Relaxed structures: MoSeTe

Hydrostatic pressure was applied to MoSeTe. The atoms and the lattice relaxed at each pressure.

MoSeTe (P63mc), at 2 GPa, relaxed in rev-vdW-DF2 (VASP):
{"group": "P6_3mc", "cell": {"a": 3.392, "c": 13.157}, "sites": [["Mo", "2b", "1/3", "2/3", 0.2435], ["Se", "2b", "1/3", "2/3", 0.6201], ["Te", "2b", "1/3", "2/3", 0.8864]]}

MoSeTe (P63mc), at 4 GPa, relaxed in rev-vdW-DF2 (VASP):
{"group": "P6_3mc", "cell": {"a": 3.367, "c": 12.945}, "sites": [["Mo", "2b", "1/3", "2/3", 0.2434], ["Se", "2b", "1/3", "2/3", 0.6178], ["Te", "2b", "1/3", "2/3", 0.8889]]}

MoSeTe (P63mc), at 8 GPa, relaxed in rev-vdW-DF2 (VASP):
{"group": "P6_3mc", "cell": {"a": 3.324, "c": 12.676}, "sites": [["Mo", "2b", "1/3", "2/3", 0.2432], ["Se", "2b", "1/3", "2/3", 0.6146], ["Te", "2b", "1/3", "2/3", 0.8922]]}
